Relaxed structures: CaF2

The outermost plane of F on both faces of a (111) film of CaF2 was replaced by H, Cl or Br. The film has 12 atoms in its cell. They relaxed, at the in-plane lattice that an earlier step gave it.

A (111) film of CaF2, about 13 Å thick, relaxed in PBE (VASP):
12
Lattice="3.9003 0 0 -1.9502 3.3778 0 0 0 24.1461" pbc="T T F"
F 0 0 6.479
Ca 1.95 1.126 7.294
F 0 2.252 8.098
F 1.95 1.126 9.669
Ca 0 2.252 10.474
F 0 0 11.275
F 0 2.252 12.872
Ca 0 0 13.672
F 1.95 1.126 14.477
F 0 0 16.048
Ca 1.95 1.126 16.852
F 0 2.252 17.667

A (111) film of CaF2, about 13 Å thick, with H for the outermost F, relaxed in PBE (VASP):
12
Lattice="3.9003 0 0 -1.9502 3.3778 0 0 0 24.1867" pbc="T T F"
H 0 0 6.485
Ca 1.95 1.126 7.322
F 0 2.252 8.108
F 1.95 1.126 9.694
Ca 0 2.252 10.496
F 0 0 11.296
F 0 2.252 12.891
Ca 0 0 13.691
F 1.95 1.126 14.493
F 0 0 16.079
Ca 1.95 1.126 16.865
H 0 2.252 17.702

A (111) film of CaF2, about 13 Å thick, with Cl for the outermost F, relaxed in PBE (VASP):
12
Lattice="3.9003 0 0 -1.9502 3.3778 0 0 0 24.1867" pbc="T T F"
Cl 0 0 5.765
Ca 1.95 1.126 7.286
F 0 2.252 8.109
F 1.95 1.126 9.69
Ca 0 2.252 10.496
F 0 0 11.296
F 0 2.252 12.891
Ca 0 0 13.691
F 1.95 1.126 14.497
F 0 0 16.077
Ca 1.95 1.126 16.901
Cl 0 2.252 18.422

A (111) film of CaF2, about 13 Å thick, with Br for the outermost F, relaxed in PBE (VASP):
12
Lattice="3.9003 0 0 -1.9502 3.3778 0 0 0 24.1867" pbc="T T F"
Br 0 0 5.53
Ca 1.95 1.126 7.282
F 0 2.252 8.104
F 1.95 1.126 9.691
Ca 0 2.252 10.496
F 0 0 11.296
F 0 2.252 12.891
Ca 0 0 13.69
F 1.95 1.126 14.495
F 0 0 16.083
Ca 1.95 1.126 16.904
Br 0 2.252 18.657
